Relaxed structures from a DFT study of Ag on Ti's site in TiO2 (I41/amd)

They can include metastable forms and reference structures, such as a clean host or a free molecule. Learned potentials proposed many of the starting structures, and made any amorphous part.

A periodic cell (AgO96Ti47, charge -3), relaxed in r2SCAN:
144
Lattice="0 -7.5551 9.58 0 7.5551 9.58 -11.3326 -7.5551 0" pbc="T T T"
O -3.778 -2.832 0.798
Ti -7.529 -4.725 1.259
O -5.616 -4.722 1.644
O -1.896 -0.969 1.61
O -11.331 -8.474 3.192
O -3.737 -4.721 3.202
O -3.781 -0.927 3.191
O -7.463 -4.716 3.283
Ti -9.453 -8.488 3.596
Ti -9.492 -4.72 3.613
Ti -5.657 -4.72 3.629
Ti -5.667 -0.943 3.602
Ti -1.877 -0.936 3.594
O -0.002 2.833 3.665
O -9.401 -6.616 4.016
O -5.619 -6.62 4.025
O -5.614 -2.822 4.024
O -1.884 -2.826 3.999
O -1.933 0.938 4.015
O -9.413 -8.492 5.583
O -9.327 -4.721 5.649
O -5.653 -4.721 5.62
O -1.865 -4.72 5.594
O -5.667 -0.943 5.598
O -1.915 -0.938 5.582
O -2.006 2.833 5.649
Ti -9.457 -10.371 5.987
Ti -9.426 -6.591 5.991
Ti -5.65 -6.613 6.003
Ti -9.424 -2.843 5.992
Ti -5.647 -2.828 6.003
Ti -1.869 -2.822 5.988
Ti -5.685 0.941 6.002
Ti -1.908 0.956 5.994
O -11.331 -10.297 6.33
O -11.33 -6.58 6.355
O -7.529 -6.64 6.409
O -3.773 -6.604 6.403
O -7.53 -2.803 6.408
O -3.772 -2.834 6.403
O -3.802 0.914 6.408
O -0.001 4.692 6.355
O -9.436 -10.345 7.967
O -1.896 -6.651 7.967
O -9.425 -6.586 7.968
O -5.654 -6.606 7.995
O -9.426 -2.855 7.966
O -5.654 -2.834 7.993
O -1.895 -2.788 7.964
O -5.677 0.948 7.993
O -1.906 0.969 7.967
O -1.907 4.7 7.967
Ti -11.33 -6.609 8.35
O 0 -4.721 8.333
Ti -0.001 4.721 8.35
Ti -11.329 -10.433 8.378
Ti -7.568 -10.404 8.398
Ti -7.549 -6.615 8.39
Ti -3.764 -6.594 8.397
Ti -0.003 -6.572 8.38
Ti -7.548 -2.834 8.388
Ti -3.762 -2.839 8.396
Ti -3.784 0.947 8.389
Ti -7.569 0.953 8.396
O -11.331 -8.421 8.702
O 0 6.537 8.701
O -7.551 -8.498 8.799
O -3.78 -8.5 8.798
O -7.543 -4.723 8.797
O -3.753 -4.718 8.8
O -7.552 -0.949 8.798
O -3.781 -0.938 8.798
O -3.788 2.836 8.797
O 0.001 2.835 8.773
O -11.33 -14.328 10.245
O -0.005 -2.666 10.244
O -0.001 0.976 10.341
O 0 4.694 10.341
O -7.53 -10.384 10.38
O -7.555 -6.611 10.379
O -3.811 -6.615 10.378
O -7.552 -2.835 10.377
O -3.805 -2.824 10.378
O -7.521 0.935 10.378
O -3.781 0.947 10.377
Ti -11.33 -0.965 10.733
Ti -0.002 -0.921 10.732
Ti -7.559 -8.504 10.786
Ti -3.775 -8.495 10.786
Ti -7.568 -4.723 10.792
Ti -3.804 -4.719 10.837
Ag -0.001 -4.718 10.794
Ti -7.556 -0.944 10.785
Ti -3.776 -0.944 10.786
Ti -3.765 2.835 10.793
Ti 0 2.835 10.753
O -9.437 -8.472 11.191
O -5.667 -8.501 11.197
O -9.453 -4.72 11.188
O -5.717 -4.721 11.224
O -9.434 -0.972 11.192
O -5.666 -0.946 11.199
O -1.898 -0.914 11.192
O -1.88 2.833 11.188
O -9.271 -12.291 11.326
O -2.063 -4.727 11.326
O -7.552 -8.514 12.772
O -7.596 -4.72 12.782
O -3.782 -0.958 12.773
O -0.002 -0.967 12.773
O -7.551 -0.929 12.772
O 0 2.834 12.766
O -3.87 -4.718 12.864
Ti -9.457 -8.506 13.175
Ti -9.457 -4.72 13.184
Ti -5.679 -4.72 13.208
Ti -1.851 -4.724 13.194
Ti -1.879 -0.954 13.176
Ti -5.666 -0.943 13.184
Ti -1.877 2.833 13.184
O -9.403 -10.381 13.593
O -9.449 -6.615 13.58
O -5.715 -6.619 13.603
O -9.448 -2.826 13.582
O -5.716 -2.822 13.605
O -1.931 -2.827 13.595
O -1.885 0.939 13.582
O -9.417 -8.505 15.163
O -9.465 -4.722 15.174
O -5.68 -4.722 15.199
O -1.919 -0.951 15.163
O -5.665 -0.944 15.18
Ti -9.463 -6.619 15.569
Ti -1.906 -2.85 15.57
Ti -5.682 -2.83 15.583
Ti -1.874 0.93 15.567
O -0.001 0.854 15.911
O -7.56 -6.609 15.983
O -7.559 -2.838 15.984
O -3.802 -2.805 15.989
O -9.438 -6.651 17.545
O -5.678 -2.835 17.575
Ti -3.783 -2.828 17.969
O -7.578 -4.724 18.38

A periodic cell (AgO96Ti47, charge -1, atomic moments summing to 1.9 μB), relaxed in r2SCAN:
144
Lattice="0 -7.5551 9.58 0 7.5551 9.58 -11.3326 -7.5551 0" pbc="T T T"
O -3.78 -2.832 0.788
Ti -7.52 -4.724 1.2
O -5.635 -4.719 1.618
O -1.898 -0.964 1.61
O -7.508 -4.725 3.218
O -3.759 -4.723 3.191
O -3.781 -0.943 3.187
O 0 -0.934 3.19
Ti -9.442 -8.494 3.594
Ti -9.427 -4.716 3.598
Ti -5.649 -4.722 3.605
Ti -5.667 -0.943 3.596
Ti -1.89 -0.947 3.593
O -9.412 -6.615 4.004
O -5.647 -6.614 4.007
O -5.649 -2.829 4.007
O -1.888 -2.835 3.998
O -1.919 0.934 4.004
O -9.442 -8.494 5.584
O -9.417 -4.718 5.602
O -5.658 -4.721 5.593
O -1.885 -4.724 5.587
O -5.668 -0.944 5.587
O -1.893 -0.945 5.582
O -1.919 2.83 5.601
Ti -9.447 -10.38 5.985
Ti -9.437 -6.603 5.985
Ti -5.662 -6.611 5.99
Ti -9.437 -2.832 5.987
Ti -5.661 -2.831 5.991
Ti -1.887 -2.831 5.986
Ti -5.673 0.944 5.991
Ti -1.897 0.944 5.986
O -7.547 -6.615 6.394
O -3.778 -6.608 6.393
O -7.547 -2.825 6.395
O -3.778 -2.833 6.392
O 0 -2.812 6.369
O -3.787 0.939 6.395
O -0.001 0.956 6.375
O -0.001 4.712 6.374
O -9.437 -10.36 7.968
O -9.438 -6.6 7.969
O -5.666 -6.61 7.976
O -1.897 -6.639 7.968
O -9.438 -2.843 7.97
O -5.665 -2.834 7.977
O -1.897 -2.803 7.966
O -5.668 0.945 7.977
O -1.895 0.954 7.97
O -1.895 4.711 7.969
Ti -7.556 -10.39 8.382
Ti -7.555 -6.612 8.381
Ti -3.777 -6.608 8.382
Ti -7.554 -2.836 8.382
Ti -3.775 -2.828 8.383
Ti 0.001 -2.816 8.374
Ti -7.559 0.941 8.383
Ti -3.78 0.949 8.382
Ti 0.001 0.954 8.361
Ti -0.001 4.713 8.361
O 0 -4.721 8.613
O -11.329 -8.458 8.753
O -7.551 -8.498 8.787
O -3.78 -8.5 8.787
O -7.551 -4.724 8.788
O -3.768 -4.719 8.786
O -7.55 -0.95 8.789
O -3.781 -0.937 8.789
O -3.78 2.836 8.788
O 0.001 2.834 8.775
O -0.002 6.571 8.752
O -11.326 -14.279 10.307
O -0.011 -2.719 10.307
O -7.527 -10.381 10.363
O -7.556 -6.611 10.368
O -3.808 -6.617 10.363
O -7.555 -2.838 10.368
O -3.802 -2.821 10.365
O -7.533 0.934 10.365
O -3.781 0.95 10.368
O -0.001 0.966 10.354
O -0.003 4.701 10.354
Ti -7.553 -8.5 10.777
Ti -3.78 -8.498 10.777
Ti -7.568 -4.725 10.778
Ti -3.813 -4.719 10.78
Ag 0 -4.721 10.777
Ti -7.553 -0.949 10.778
Ti -3.78 -0.939 10.778
Ti -0.001 -0.912 10.774
Ti -3.765 2.837 10.778
Ti -0.001 2.834 10.771
Ti 0.001 6.58 10.774
O -9.328 -12.269 11.246
O -9.436 -8.478 11.19
O -5.667 -8.498 11.19
O -9.45 -4.72 11.187
O -5.698 -4.721 11.197
O -2.005 -4.728 11.246
O -9.435 -0.971 11.192
O -5.667 -0.943 11.19
O -1.899 -0.915 11.192
O -1.883 2.835 11.188
O -7.552 -8.5 12.767
O -7.574 -4.722 12.77
O -3.825 -4.719 12.798
O 0 -0.955 12.77
O -7.552 -0.943 12.768
O -3.782 -0.946 12.768
O 0 2.833 12.766
O 0 -4.721 12.942
Ti -9.443 -8.495 13.174
Ti -9.451 -4.718 13.18
Ti -5.685 -4.72 13.185
Ti -1.907 -4.727 13.178
Ti -5.667 -0.943 13.176
Ti -1.891 -0.948 13.174
Ti -1.882 2.831 13.18
O -9.409 -10.377 13.585
O -9.443 -6.607 13.579
O -5.682 -6.613 13.587
O -9.443 -2.83 13.579
O -5.683 -2.828 13.587
O -1.92 -2.827 13.585
O -1.888 0.943 13.58
O -9.443 -8.497 15.162
O -9.452 -4.719 15.167
O -5.678 -4.721 15.172
O -5.668 -0.944 15.167
O -1.894 -0.949 15.164
Ti -9.447 -6.611 15.566
Ti -5.672 -2.831 15.57
Ti -1.897 -2.839 15.565
Ti -1.887 0.938 15.565
O -0.001 0.927 15.949
O -7.556 -6.608 15.972
O -7.556 -2.833 15.973
O -3.787 -2.826 15.974
O -9.436 -6.64 17.547
O -5.667 -2.834 17.556
Ti -3.779 -2.831 17.961
Ti -0.002 0.928 17.954
O -7.563 -4.724 18.365

A periodic cell (AgO96Ti47, charge +1), relaxed in r2SCAN:
144
Lattice="0 -7.5551 9.58 0 7.5551 9.58 -11.3326 -7.5551 0" pbc="T T T"
O -3.778 -2.833 0.785
Ti -7.489 -4.725 1.133
O -5.653 -4.722 1.589
O -1.897 -0.962 1.616
O -7.553 -4.722 3.157
O -3.78 -4.722 3.18
O -3.783 -0.948 3.187
O 0 -0.95 3.202
Ti -9.425 -8.498 3.599
Ti -9.389 -4.722 3.603
Ti -5.653 -4.723 3.594
Ti -5.666 -0.945 3.593
Ti -1.908 -0.948 3.599
O -9.431 -6.612 4
O -5.67 -6.609 3.994
O -5.67 -2.836 3.994
O -1.893 -2.838 4.001
O -1.9 0.937 4.002
O -9.448 -8.498 5.586
O -9.463 -4.721 5.573
O -5.668 -4.723 5.57
O -1.891 -4.726 5.583
O -5.667 -0.945 5.578
O -1.888 -0.949 5.586
O -1.872 2.83 5.573
Ti -9.437 -10.387 5.989
Ti -9.444 -6.615 5.988
Ti -5.671 -6.613 5.982
Ti -9.442 -2.824 5.985
Ti -5.671 -2.832 5.982
Ti -1.898 -2.839 5.986
Ti -5.662 0.942 5.983
Ti -1.89 0.934 5.986
O -7.558 -6.604 6.389
O -3.78 -6.611 6.386
O -7.558 -2.842 6.39
O -3.782 -2.834 6.387
O -0.002 -2.845 6.399
O -0.001 0.94 6.4
O -3.775 0.951 6.391
O 0.001 4.724 6.4
O -9.44 -10.377 7.972
O -9.447 -6.609 7.975
O -5.668 -6.612 7.968
O -1.892 -6.623 7.972
O -9.447 -2.834 7.976
O -5.668 -2.833 7.969
O -1.893 -2.822 7.971
O -5.664 0.944 7.969
O -1.885 0.944 7.976
O -1.885 4.719 7.975
Ti -7.554 -10.371 8.372
Ti -7.553 -6.61 8.377
Ti -3.779 -6.628 8.372
Ti -7.554 -2.839 8.378
Ti -3.781 -2.813 8.373
Ti -0.003 -2.777 8.368
Ti -7.552 0.924 8.373
Ti -3.779 0.949 8.379
Ti 0 0.956 8.374
Ti 0 4.709 8.374
O -11.331 -8.497 8.811
O -7.556 -8.494 8.781
O -3.775 -8.506 8.781
O -7.561 -4.724 8.785
O -3.78 -4.721 8.768
O 0 -4.722 8.785
O -7.555 -0.954 8.782
O -3.777 -0.936 8.783
O -3.771 2.835 8.785
O 0.001 2.832 8.796
O -0.001 6.607 8.811
O -11.324 -14.219 10.367
O -7.531 -10.381 10.353
O -11.331 -6.603 10.382
O -7.556 -6.612 10.365
O -3.802 -6.619 10.353
O -7.554 -2.838 10.366
O -3.796 -2.824 10.355
O -0.01 -2.782 10.366
O -7.536 0.934 10.355
O -3.779 0.948 10.366
O -0.001 4.713 10.381
Ti -3.844 -4.72 10.713
Ti -7.549 -8.501 10.774
Ti -3.783 -8.5 10.773
Ti -11.331 -8.445 10.838
Ti -7.575 -4.727 10.767
Ag 0 -4.723 10.774
Ti -7.55 -0.951 10.774
Ti -3.781 -0.939 10.774
Ti -3.758 2.836 10.766
Ti 0 2.833 10.794
Ti -0.001 6.556 10.838
O -9.387 -12.269 11.188
O -9.435 -8.484 11.196
O -5.666 -8.5 11.184
O -9.448 -4.721 11.189
O -5.679 -4.723 11.169
O -1.945 -4.732 11.188
O -9.436 -0.968 11.197
O -5.666 -0.945 11.183
O -1.897 -0.922 11.197
O -1.885 2.832 11.189
O -3.779 -4.723 12.736
O -7.549 -8.497 12.767
O -7.552 -4.723 12.759
O 0.001 -4.721 12.764
O -7.549 -0.947 12.767
O -3.783 -0.944 12.767
O 0.001 -0.941 12.783
O 0.001 2.833 12.773
Ti -9.424 -8.497 13.179
Ti -9.441 -4.719 13.18
Ti -5.679 -4.722 13.174
Ti -1.944 -4.725 13.183
Ti -5.666 -0.945 13.172
Ti -1.907 -0.948 13.179
Ti -1.891 2.829 13.18
O -9.429 -10.382 13.582
O -9.438 -6.607 13.581
O -5.661 -6.609 13.575
O -9.438 -2.833 13.581
O -5.662 -2.836 13.574
O -1.899 -2.833 13.581
O -1.893 0.943 13.581
O -9.447 -8.496 15.166
O -9.443 -4.719 15.163
O -5.665 -4.722 15.151
O -5.666 -0.945 15.158
O -1.885 -0.946 15.166
Ti -9.435 -6.605 15.566
Ti -5.662 -2.832 15.563
Ti -1.889 -2.83 15.568
Ti -1.895 0.942 15.569
O -11.331 -6.599 15.979
O -7.551 -6.611 15.966
O -7.553 -2.833 15.966
O -3.774 -2.841 15.969
O -5.664 -2.833 17.548
O -9.44 -6.623 17.552
Ti -11.329 -6.668 17.948
Ti -3.78 -2.834 17.957
O -7.552 -4.724 18.347

A periodic cell (AgO96Ti47, charge +3, atomic moments summing to 1.8 μB), relaxed in r2SCAN:
144
Lattice="0 -7.5551 9.58 0 7.5551 9.58 -11.3326 -7.5551 0" pbc="T T T"
O -3.67 -2.821 0.797
Ti -7.304 -4.722 1.128
O -10.781 -6.499 1.286
O -5.593 -4.64 1.565
O -1.845 -0.787 1.601
O -9.571 -6.166 1.661
O -7.709 -4.736 2.997
O -11.31 -8.54 3.22
O -3.788 -4.721 3.193
O -3.761 -0.934 3.174
Ti -9.403 -8.534 3.619
Ti -5.637 -4.717 3.614
Ti -1.888 -0.902 3.6
Ti -9.456 -4.711 3.795
O -5.719 -6.594 3.974
O -5.719 -2.842 3.984
O -1.894 -2.82 3.978
O -1.813 0.968 4.022
O -9.475 -6.626 4.073
O -5.702 -4.716 5.547
O -9.423 -8.526 5.613
O -9.461 -4.708 5.638
O -1.881 -4.715 5.575
O -5.638 -0.953 5.571
O -1.911 -0.931 5.58
O -1.854 2.853 5.602
Ti -9.43 -10.419 5.998
Ti -9.438 -6.682 6.034
Ti -5.703 -6.616 5.973
Ti -9.425 -2.755 6.035
Ti -5.668 -2.818 5.988
Ti -1.912 -2.82 5.96
Ti -5.618 0.938 5.968
Ti -1.882 0.954 5.995
O -11.328 -6.617 6.409
O -7.565 -6.61 6.401
O -3.809 -6.576 6.369
O -3.787 -2.855 6.383
O -11.328 -2.784 6.425
O -7.555 -2.83 6.414
O -0.006 -2.816 6.356
O -3.76 0.962 6.389
O -9.455 -10.412 7.964
O -9.439 -6.624 8.003
O -5.677 -6.604 7.958
O -1.913 -6.624 7.958
O -9.45 -2.767 8.015
O -5.658 -2.839 7.976
O -1.894 -2.826 7.952
O -5.649 0.937 7.964
O -1.887 0.968 7.986
O -1.876 4.777 7.986
Ti -0.019 -2.723 8.301
Ti -7.571 -10.393 8.371
Ti -7.548 -6.621 8.402
Ti -3.805 -6.62 8.388
Ti -7.536 -2.847 8.395
Ti -3.77 -2.822 8.381
Ti -7.523 0.912 8.364
Ti -3.773 0.947 8.392
Ti -0.005 0.982 8.355
Ti -0.009 4.734 8.366
O -0.02 -4.769 8.743
O -7.543 -8.522 8.801
O -3.782 -8.497 8.779
O -11.311 -4.686 8.784
O -7.571 -4.734 8.793
O -3.766 -4.72 8.794
O -7.549 -0.954 8.796
O -3.77 -0.943 8.79
O -0.008 -0.913 8.755
O -3.753 2.841 8.794
O -11.329 -0.809 8.948
O -11.324 -10.275 10.273
O -7.703 -10.436 10.38
O -11.319 -6.602 10.362
O -7.522 -6.627 10.379
O -3.889 -6.624 10.35
O -7.496 -2.855 10.372
O -3.723 -2.835 10.374
O -7.46 0.933 10.355
O -3.793 0.951 10.372
O -0.082 4.673 10.398
Ti -3.83 -4.715 10.742
Ag -0.025 -4.588 10.705
Ti -7.548 -8.52 10.778
Ti -3.762 -8.486 10.773
Ti -11.288 -4.778 10.805
Ti -7.541 -4.741 10.777
Ti -7.531 -0.987 10.781
Ti -3.772 -0.939 10.776
Ti 0 -0.882 10.828
Ti -3.657 2.841 10.752
Ti -11.319 -1.153 10.857
O -5.661 -8.594 11.173
O -9.438 -8.463 11.2
O -9.432 -4.71 11.182
O -5.664 -4.716 11.205
O -9.424 -1.121 11.198
O -5.653 -0.985 11.188
O -1.885 -0.908 11.194
O -1.857 2.785 11.202
O -2.006 -4.972 11.282
O -11.24 -12.097 12.718
O -11.324 -8.507 12.771
O -7.542 -8.477 12.763
O -11.316 -4.72 12.772
O -7.551 -4.739 12.768
O -3.776 -4.687 12.812
O -7.549 -0.903 12.766
O -3.777 -0.929 12.773
Ti -9.418 -8.495 13.168
Ti -5.659 -8.503 13.157
Ti -9.427 -4.725 13.179
Ti -5.68 -4.716 13.198
Ti -1.933 -4.697 13.203
Ti -5.653 -0.949 13.176
Ti -1.897 -0.94 13.177
Ti -1.875 2.847 13.197
O -9.37 -10.364 13.623
O -9.424 -6.609 13.582
O -5.646 -6.615 13.572
O -9.403 -2.844 13.593
O -5.687 -2.827 13.591
O -1.886 -2.82 13.584
O -1.892 0.951 13.576
O -9.445 -8.478 15.182
O -9.445 -4.731 15.167
O -5.664 -4.722 15.167
O -5.657 -0.937 15.161
O -1.913 -0.933 15.164
Ti -1.98 0.948 15.54
Ti -9.359 -6.602 15.555
Ti -5.66 -2.833 15.578
Ti -1.899 -2.814 15.58
O -0.005 0.929 15.927
O -7.524 -6.627 15.953
O -7.548 -2.845 15.982
O -3.775 -2.843 15.985
O -9.425 -6.608 17.542
O -5.667 -2.839 17.577
Ti -0.009 0.938 17.746
Ti -3.785 -2.821 17.97
O -7.538 -4.74 18.346

A periodic cell (AgO96Ti47, charge -2, atomic moments summing to 1 μB), relaxed in r2SCAN:
144
Lattice="0 -7.5551 9.58 0 7.5551 9.58 -11.3326 -7.5551 0" pbc="T T T"
O -3.779 -2.83 0.796
Ti -7.545 -4.723 1.236
O -5.641 -4.72 1.621
O -1.893 -0.954 1.608
O -11.331 -8.464 3.186
O -7.498 -4.724 3.239
O -3.756 -4.722 3.192
O -3.78 -0.939 3.188
Ti -9.447 -8.489 3.595
Ti -9.477 -4.717 3.639
Ti -5.665 -4.721 3.61
Ti -5.666 -0.944 3.598
Ti -1.883 -0.939 3.595
O 0.001 2.835 3.636
O -9.4 -6.616 4.018
O -5.64 -6.615 4.013
O -5.64 -2.827 4.012
O -1.883 -2.829 3.993
O -1.932 0.938 4.019
O -9.42 -8.495 5.581
O -9.349 -4.721 5.649
O -5.666 -4.721 5.6
O -1.882 -4.721 5.589
O -5.666 -0.944 5.59
O -1.91 -0.944 5.581
O -1.982 2.832 5.648
Ti -9.448 -10.375 5.982
Ti -9.433 -6.602 5.994
Ti -5.66 -6.612 5.995
Ti -9.43 -2.83 5.997
Ti -5.657 -2.831 5.995
Ti -1.879 -2.827 5.985
Ti -5.676 0.943 5.995
Ti -1.902 0.943 5.998
O -11.331 -10.321 6.33
O -11.331 -6.595 6.37
O -7.538 -6.638 6.408
O -3.78 -6.603 6.398
O -7.537 -2.805 6.408
O -3.779 -2.837 6.397
O -3.795 0.918 6.407
O -0.001 4.707 6.37
O -9.437 -10.345 7.96
O -1.895 -6.653 7.96
O -9.433 -6.597 7.975
O -5.655 -6.598 7.989
O -9.432 -2.843 7.975
O -5.655 -2.845 7.988
O -1.896 -2.787 7.957
O -5.676 0.957 7.987
O -1.9 0.955 7.975
O -1.899 4.709 7.974
Ti -11.329 -10.429 8.35
Ti -7.564 -10.395 8.39
Ti -7.549 -6.613 8.387
Ti -3.768 -6.602 8.391
Ti -0.002 -6.571 8.35
O 0 -4.721 8.371
Ti -7.548 -2.836 8.386
Ti -3.766 -2.833 8.39
Ti -7.565 0.946 8.39
Ti -3.784 0.948 8.387
Ti 0.001 0.942 8.369
Ti 0 4.724 8.368
O -11.33 -8.449 8.739
O -0.002 6.561 8.739
O -7.546 -8.498 8.795
O -3.784 -8.5 8.795
O -7.548 -4.724 8.793
O -3.74 -4.718 8.799
O -7.544 -0.949 8.796
O -3.787 -0.939 8.796
O -3.783 2.836 8.793
O 0.001 2.834 8.784
O -11.323 -14.27 10.263
O -0.008 -2.728 10.264
O -7.537 -10.387 10.375
O -7.554 -6.612 10.376
O -3.798 -6.611 10.375
O -7.552 -2.834 10.375
O -3.792 -2.829 10.376
O -7.54 0.941 10.376
O -3.781 0.946 10.375
O 0 0.96 10.358
O -0.001 4.707 10.358
Ti -11.331 -0.949 10.744
Ti -0.001 -0.938 10.744
Ti -7.556 -8.504 10.782
Ti -3.776 -8.493 10.782
Ti -7.561 -4.724 10.784
Ti -3.787 -4.719 10.816
Ag 0 -4.722 10.816
Ti -7.556 -0.943 10.782
Ti -3.777 -0.945 10.782
Ti -3.772 2.836 10.784
Ti 0 2.834 10.764
O -9.44 -8.488 11.188
O -5.666 -8.499 11.192
O -9.448 -4.72 11.186
O -5.691 -4.721 11.201
O -9.438 -0.96 11.189
O -5.666 -0.944 11.193
O -1.894 -0.927 11.189
O -1.884 2.833 11.186
O -9.337 -12.272 11.298
O -1.995 -4.729 11.298
O -7.551 -8.504 12.768
O -7.575 -4.722 12.772
O -3.833 -4.719 12.819
O -0.001 -0.98 12.766
O -7.551 -0.938 12.768
O -3.78 -0.949 12.768
O 0.001 2.833 12.766
Ti -9.449 -8.504 13.174
Ti -9.45 -4.719 13.175
Ti -5.666 -4.721 13.19
Ti -1.853 -4.727 13.22
Ti -1.884 -0.954 13.175
Ti -5.666 -0.944 13.179
Ti -1.881 2.831 13.175
O -9.398 -10.381 13.599
O -9.448 -6.614 13.573
O -5.69 -6.615 13.592
O -9.447 -2.827 13.576
O -5.691 -2.827 13.593
O -1.933 -2.827 13.598
O -1.884 0.939 13.576
O -9.423 -8.499 15.161
O -9.449 -4.722 15.169
O -5.668 -4.722 15.18
O -5.666 -0.944 15.171
O -1.912 -0.947 15.161
Ti -9.453 -6.615 15.565
Ti -5.673 -2.831 15.575
Ti -1.9 -2.84 15.574
Ti -1.884 0.933 15.563
O 0 0.878 15.91
O -7.553 -6.607 15.978
O -7.552 -2.838 15.978
O -3.794 -2.806 15.988
O -9.436 -6.654 17.538
O -5.676 -2.845 17.569
Ti -3.782 -2.829 17.967
O -7.589 -4.724 18.379

A periodic cell (AgO96Ti47, atomic moments summing to 1 μB), relaxed in r2SCAN:
144
Lattice="0 -7.5551 9.58 0 7.5551 9.58 -11.3326 -7.5551 0" pbc="T T T"
O -3.78 -2.833 0.785
Ti -7.503 -4.723 1.172
O -5.645 -4.719 1.609
O -1.898 -0.974 1.615
O -7.523 -4.726 3.199
O -3.764 -4.723 3.188
O -3.78 -0.942 3.189
O 0 -0.947 3.195
Ti -9.437 -8.498 3.595
Ti -9.383 -4.718 3.593
Ti -5.637 -4.723 3.608
Ti -1.894 -0.95 3.596
Ti -5.665 -0.944 3.596
O -9.427 -6.609 3.994
O -5.652 -6.611 4.004
O -5.655 -2.833 4.004
O -1.89 -2.838 4.004
O -1.903 0.939 3.996
O -9.448 -8.495 5.585
O -9.444 -4.717 5.578
O -5.657 -4.722 5.588
O -1.887 -4.725 5.587
O -5.667 -0.944 5.585
O -1.885 -0.949 5.584
O -1.891 2.829 5.578
Ti -9.445 -10.384 5.992
Ti -9.438 -6.607 5.981
Ti -5.661 -6.613 5.99
Ti -9.438 -2.826 5.982
Ti -5.661 -2.831 5.99
Ti -1.886 -2.837 5.992
Ti -5.67 0.942 5.99
Ti -1.893 0.938 5.982
O -7.549 -6.608 6.389
O -3.775 -6.612 6.395
O -7.549 -2.833 6.391
O -3.775 -2.83 6.397
O 0.001 -2.842 6.395
O -3.782 0.945 6.391
O 0.001 0.955 6.374
O 0.001 4.712 6.374
O -9.443 -10.382 7.978
O -9.44 -6.6 7.963
O -5.665 -6.614 7.974
O -1.888 -6.618 7.978
O -9.44 -2.842 7.966
O -5.664 -2.831 7.977
O -1.889 -2.825 7.978
O -5.666 0.941 7.977
O -1.891 0.953 7.965
O -1.891 4.711 7.963
Ti -7.556 -10.383 8.38
Ti -11.331 -6.593 8.353
Ti -7.553 -6.612 8.377
Ti -3.775 -6.616 8.38
Ti -7.554 -2.837 8.379
Ti -3.775 -2.823 8.384
Ti -0.001 -2.779 8.395
Ti -7.556 0.935 8.384
Ti -3.777 0.948 8.379
Ti 0 4.705 8.354
O -11.331 -12.276 8.817
O -11.325 -8.466 8.756
O -7.559 -8.497 8.785
O -3.77 -8.502 8.786
O -11.331 -4.722 8.771
O -7.552 -4.724 8.786
O -3.778 -4.72 8.785
O -7.558 -0.951 8.788
O -3.771 -0.938 8.788
O -3.777 2.836 8.786
O -0.002 6.578 8.756
O -11.318 -14.289 10.334
O -0.017 -2.71 10.333
O -0.002 4.699 10.35
O -7.526 -10.381 10.362
O -11.331 -6.588 10.35
O -7.552 -6.61 10.365
O -3.806 -6.617 10.362
O -7.55 -2.839 10.366
O -3.794 -2.823 10.368
O -7.537 0.936 10.367
O -3.783 0.951 10.366
Ti -7.55 -8.498 10.777
Ti -3.78 -8.501 10.778
Ti -11.331 -8.449 10.8
Ti -7.57 -4.726 10.771
Ti -3.828 -4.72 10.751
Ag 0 -4.721 10.813
Ti -7.551 -0.953 10.779
Ti -3.779 -0.935 10.779
Ti -3.761 2.837 10.772
Ti 0.001 2.834 10.775
Ti 0.001 6.562 10.799
O -9.351 -12.265 11.22
O -9.433 -8.471 11.194
O -5.665 -8.499 11.189
O -9.447 -4.721 11.188
O -5.686 -4.723 11.189
O -1.98 -4.734 11.22
O -9.432 -0.987 11.196
O -5.665 -0.944 11.188
O -1.899 -0.899 11.197
O -1.884 2.833 11.188
O -11.33 -8.498 12.775
O -7.55 -8.501 12.769
O -7.566 -4.722 12.768
O -3.808 -4.718 12.779
O 0.001 -4.72 12.794
O -7.55 -0.94 12.77
O -3.78 -0.949 12.77
O 0.001 2.833 12.767
Ti -9.436 -8.493 13.177
Ti -9.449 -4.717 13.182
Ti -5.694 -4.719 13.188
Ti -1.95 -4.726 13.173
Ti -5.665 -0.944 13.175
Ti -1.894 -0.945 13.175
Ti -1.882 2.829 13.182
O -9.423 -10.381 13.578
O -9.439 -6.605 13.585
O -5.674 -6.609 13.585
O -9.44 -2.831 13.584
O -5.677 -2.832 13.584
O -1.904 -2.833 13.575
O -1.889 0.943 13.585
O -9.448 -8.494 15.165
O -9.447 -4.718 15.167
O -5.676 -4.721 15.168
O -5.666 -0.944 15.165
O -1.885 -0.948 15.166
Ti -9.445 -6.606 15.572
Ti -5.67 -2.83 15.57
Ti -1.893 -2.836 15.561
Ti -1.886 0.941 15.572
O -7.556 -6.612 15.977
O -7.557 -2.829 15.975
O -3.782 -2.834 15.969
O 0.001 0.957 15.976
O -9.442 -6.618 17.558
O -5.666 -2.83 17.555
Ti -11.33 -6.663 17.974
Ti -3.777 -2.832 17.957
O -7.551 -4.724 18.365
